HfGeN2 (C2/m)

This crystal was modelled from HfTiN2 (C2/m; itself made from HfN by substitution) by replacing Ti by Ge.

Method
VASP relaxed the cell in r2SCAN, with PBE PAW potentials (N, Ge_d, Hf_pv), a 520 eV cutoff, Gaussian smearing of 0.1 eV. A copy was also relaxed with PBEsol (VASP) and the machine-learned potential PET-OMat-S.

Computing times, on virtual CPUs of a shared server
Method | k-points | One run
r2SCAN (VASP) | 7×7×6 | 2.9 min on 6 CPUs
PBEsol (VASP) | 7×7×6 | 2.1 min on 8 CPUs
PET-OMat-S | n/a | under 1 s on 1 CPU
One run is the wall time to compute the 12-atom cell from scratch, at fixed geometry with those k-points, plus any analysis of its bands, orbitals and charges, which differs between methods.

A machine-learned potential finds that this structure, once disturbed, distorts and gains at least 108 meV per atom.

Structure
data_HfGeN2
_symmetry_space_group_name_H-M 'C2/m'
_symmetry_Int_Tables_number 12
_cell_length_a 5.96
_cell_length_b 9.543
_cell_length_c 5.661
_cell_angle_alpha 90
_cell_angle_beta 109.26
_cell_angle_gamma 90
loop_
_atom_site_label
_atom_site_fract_x
_atom_site_fract_y
_atom_site_fract_z
N1 0.2855 0.1768 0.2528
N2 0.6761 0 0.2277
Ge1 0 0 0
Ge2 0 0.1745 0.5
Hf1 0 0.3346 0
Hf2 0 0.5 0.5

Hf has 6 N at 2.09 to 2.37 Å; Ge has 6 N at 2.10 to 2.65 Å.

Properties
Property | r2SCAN | PBEsol | PET-OMat-S
Band gap (eV) | 0.89 | 0.60 | n/a
Formation energy (eV/atom) | −0.730 | −0.765 | −0.649
Volume per atom (Å³) | 12.66 | 12.35 | 12.92
Bulk modulus (GPa) | n/a | n/a | 124
Harmonic-mean electron mass (m_e) | 0.628 | 0.413 | n/a
Harmonic-mean hole mass (m_e) | n/a | 0.24 | n/a

In r2SCAN the gap is indirect; the valence edge is mainly N p and Ge s; the conduction edge is mainly Ge p and N p.

Stability
At 0 K, PET-OMat-S finds it unstable, with imaginary vibration at the zone centre (down to 159i cm⁻¹).